Computed properties of GeSn5C2 (P3m1)

This crystal was built from GeSi5C2 (P3m1; itself made from Si by substitution) by replacing Si by Sn.

The geometry is from PBEsol (our DFT code, 420 eV cutoff) under symmetry constraints. Values from the hybrid HSE06 (our DFT code), the machine-learned potential MACE-MPA-0 and r2SCAN (our DFT code) follow a separate relaxation.

Computing times, on virtual CPUs of a shared AMD EPYC server
Method | k-points | One run
PBEsol (our DFT code) | 11×11×3 | 54 s on 1 CPU
r2SCAN (our DFT code) | 11×11×3 | 52 s on 1 CPU
HSE06 (our DFT code) | 9×9×3 | 74 s on 6 CPUs
MACE-MPA-0 | n/a | under 1 s on 1 CPU
One run is the wall time to compute the 8-atom cell from scratch, at fixed geometry with those k-points, plus any analysis of its bands, orbitals and charges, which differs between methods.

The cell's proportions changed by 41% as it relaxed. A machine-learned potential finds that this structure, once disturbed, distorts and gains at least 49 meV per atom. The formation energy's elemental references include diamond-cubic C. HSE06 tends to make a metal's bands too wide and its moments too large, so a GGA is often nearer to measurement. The density of states is a broadened average over interpolated bands, and can be 20% or more from the value at the Fermi level itself.

Method | Formation energy (eV/atom) | Volume per atom (Å³) | Density of states at E_F (states/eV per atom) | Highest phonon at Γ (cm⁻¹)
PBEsol | 0.556 | 22.11 | 0.36 | 615
HSE06 | 0.666 | 22.72 | 0.31 | 629
MACE-MPA-0 | 0.557 | 23.06 | n/a | 538
r2SCAN | 0.629 | 22.78 | 0.34 | 637

It has no band gap in PBEsol. It has none in HSE06 either. TM in the program VASP has no result, as its relaxation didn't settle in 14 steps.

At 0 K, PBEsol finds a vibration that is very soft or unstable. In PBEsol it is unstable against its elements.

The crystal is trigonal, P3m1 (No. 156), with a = 3.442 Å, c = 17.243 Å. Its sites are C 1b (1/3, 2/3, 0.3022), 1b (1/3, 2/3, 0.7734); Sn 1a (0, 0, 0.0805), 1a (0, 0, 0.2517), 1a (0, 0, 0.5507), 1a (0, 0, 0.7274), 1b (1/3, 2/3, 0.9003); Ge 1b (1/3, 2/3, 0.4139).